Relaxed structures: MnTe

Biaxial strain was applied to MnTe in the (111) plane. Positive strain is tensile. The atoms and the rest of the lattice relaxed, so that the only stress is the imposed one.

MnTe (F-43m), spin-polarized, relaxed in PBEsol (VASP):
{"group": "F-43m", "cell": {"a": 6.242}, "sites": [["Mn", "4a", 0, 0, 0], ["Te", "4d", 0.25, 0.25, 0.75]]}

MnTe (F-43m), spin-polarized, relaxed in LDA (our DFT code):
{"group": "F-43m", "cell": {"a": 6.073}, "sites": [["Mn", "4a", 0, 0, 0], ["Te", "4d", 0.25, 0.25, 0.75]]}

MnTe (F-43m), -1.5% biaxial strain in the (111) plane, spin-polarized, relaxed in PBEsol (VASP):
{"group": "R3m", "cell": {"a": 4.348, "c": 10.973}, "sites": [["Mn", "3a", 0, 0, 0.9978], ["Te", "3a", 0, 0, 0.7522]]}

MnTe (F-43m), -1.5% biaxial strain in the (111) plane, spin-polarized, relaxed in LDA (our DFT code):
{"group": "R3m", "cell": {"a": 4.23, "c": 10.683}, "sites": [["Mn", "3a", 0, 0, 0.0023], ["Te", "3a", 0, 0, 0.2477]]}

MnTe (F-43m), -1.5% biaxial strain in the (111) plane, spin-polarized, relaxed in r2SCAN (our DFT code):
{"group": "R3m", "cell": {"a": 4.444, "c": 11.209}, "sites": [["Mn", "3a", 0, 0, 0.998], ["Te", "3a", 0, 0, 0.752]]}

MnTe (F-43m), -0.75% biaxial strain in the (111) plane, spin-polarized, relaxed in PBEsol (VASP):
{"group": "R3m", "cell": {"a": 4.381, "c": 10.893}, "sites": [["Mn", "3a", 0, 0, 0.9989], ["Te", "3a", 0, 0, 0.7511]]}

MnTe (F-43m), -0.75% biaxial strain in the (111) plane, spin-polarized, relaxed in LDA (our DFT code):
{"group": "R3m", "cell": {"a": 4.262, "c": 10.602}, "sites": [["Mn", "3a", 0, 0, 0.9988], ["Te", "3a", 0, 0, 0.7512]]}

MnTe (F-43m), -0.75% biaxial strain in the (111) plane, spin-polarized, relaxed in r2SCAN (our DFT code):
{"group": "R3m", "cell": {"a": 4.478, "c": 11.129}, "sites": [["Mn", "3a", 0, 0, 0.999], ["Te", "3a", 0, 0, 0.751]]}

MnTe (F-43m), +0.75% biaxial strain in the (111) plane, spin-polarized, relaxed in PBEsol (VASP):
{"group": "R3m", "cell": {"a": 4.447, "c": 10.733}, "sites": [["Mn", "3a", 0, 0, 0.0011], ["Te", "3a", 0, 0, 0.7489]]}

MnTe (F-43m), +0.75% biaxial strain in the (111) plane, spin-polarized, relaxed in LDA (our DFT code):
{"group": "R3m", "cell": {"a": 4.326, "c": 10.435}, "sites": [["Mn", "3a", 0, 0, 0.9988], ["Te", "3a", 0, 0, 0.2512]]}

MnTe (F-43m), +0.75% biaxial strain in the (111) plane, spin-polarized, relaxed in r2SCAN (our DFT code):
{"group": "R3m", "cell": {"a": 4.545, "c": 10.973}, "sites": [["Mn", "3a", 0, 0, 0.001], ["Te", "3a", 0, 0, 0.749]]}

MnTe (F-43m), +1.5% biaxial strain in the (111) plane, spin-polarized, relaxed in PBEsol (VASP):
{"group": "R3m", "cell": {"a": 4.48, "c": 10.657}, "sites": [["Mn", "3a", 0, 0, 0.0022], ["Te", "3a", 0, 0, 0.7478]]}

MnTe (F-43m), +1.5% biaxial strain in the (111) plane, spin-polarized, relaxed in LDA (our DFT code):
{"group": "R3m", "cell": {"a": 4.358, "c": 10.36}, "sites": [["Mn", "3a", 0, 0, 0.0023], ["Te", "3a", 0, 0, 0.7477]]}

MnTe (F-43m), +1.5% biaxial strain in the (111) plane, spin-polarized, relaxed in r2SCAN (our DFT code):
{"group": "R3m", "cell": {"a": 4.579, "c": 10.896}, "sites": [["Mn", "3a", 0, 0, 0.998], ["Te", "3a", 0, 0, 0.252]]}

MnTe (F-43m), +1.5% biaxial strain in the (111) plane, other dimensions held, spin-polarized, relaxed in PBEsol (VASP):
{"group": "R3m", "cell": {"a": 4.48, "c": 10.812}, "sites": [["Mn", "3a", 0, 0, 0.0011], ["Te", "3a", 0, 0, 0.7489]]}

MnTe (F-43m), +1.5% biaxial strain in the (111) plane, other dimensions held, spin-polarized, relaxed in LDA (our DFT code):
{"group": "R3m", "cell": {"a": 4.358, "c": 10.518}, "sites": [["Mn", "3a", 0, 0, 0.0011], ["Te", "3a", 0, 0, 0.7489]]}

MnTe (F-43m), +1.5% biaxial strain in the (111) plane, other dimensions held, spin-polarized, relaxed in r2SCAN (our DFT code):
{"group": "R3m", "cell": {"a": 4.579, "c": 11.051}, "sites": [["Mn", "3a", 0, 0, 0.999], ["Te", "3a", 0, 0, 0.251]]}
